Computed properties of Nb4CoIr3Pb4 (P-43m)

Nb4CoIr3Pb4 was built from NbIrGe (F-43m) by replacing Ge by Pb, then replacing 25% of the Ir by Co in an ordered pattern.

Method
Our DFT code relaxed the cell in HSE06, with our DFT code's soft PAW datasets, plane waves to 420 eV, Gaussian smearing of 0.02 eV. A copy was also relaxed with r2SCAN (our DFT code) and the machine-learned potential SevenNet-0.

Computing times, on virtual CPUs of a shared AMD EPYC server
Method | k-points | One run
HSE06 (our DFT code) | 4×4×4 | 67 s on 4 CPUs
r2SCAN (our DFT code) | 4×4×4 | 59 s on 1 CPU
MS2 (VASP) | 4×4×4 | not given
HISS (our DFT code) | 3×3×3 | 68 s on 2 CPUs
SevenNet-0 | n/a | under 1 s on 1 CPU
One run is the wall time to compute the 12-atom cell from scratch, at fixed geometry with those k-points, plus any analysis of its bands, orbitals and charges, which differs between methods. Semilocal runs correct the energies, forces and stresses of HISS (our DFT code) for a coarse k-mesh, and a single run's time leaves them out.

The properties listed below are for a state with no moment on Co. Spin-orbit coupling is left out of the properties listed below, though the crystal holds Ir and Pb.

Properties
Property | Method and value
Band gap (eV) | HSE06 gives 1.49, r2SCAN gives 1.03
Formation energy (eV/atom) | HSE06 gives −0.217, r2SCAN gives −0.203, SevenNet-0 gives 0.050
Volume per atom (Å³) | HSE06 gives 19.83, r2SCAN gives 20.14, SevenNet-0 gives 20.66
Bulk modulus (GPa) | HSE06 gives 174, r2SCAN gives 166, SevenNet-0 gives 140

In HSE06 the gap is indirect.

Stability
At 0 K, PBEsol in our DFT code finds no imaginary vibration at the zone centre. Its HSE06 energy of mixing from NbIrPb and NbCoPb in the F-43m structure is +8 meV/atom.

Structure
The crystal is cubic (P-43m). Its primitive cell in POSCAR format:
Nb4CoIr3Pb4
1.0
0 -6.1964 0
-6.1964 0 0
0 0 -6.1964
Pb Nb Co Ir
4 4 1 3
Direct
0.4884 0.4884 0.4884
0.4884 0.0116 0.0116
0.0116 0.4884 0.0116
0.0116 0.0116 0.4884
0.998 0.998 0.998
0.998 0.502 0.502
0.502 0.998 0.502
0.502 0.502 0.998
0.25 0.25 0.25
0.25 0.75 0.75
0.75 0.25 0.75
0.75 0.75 0.25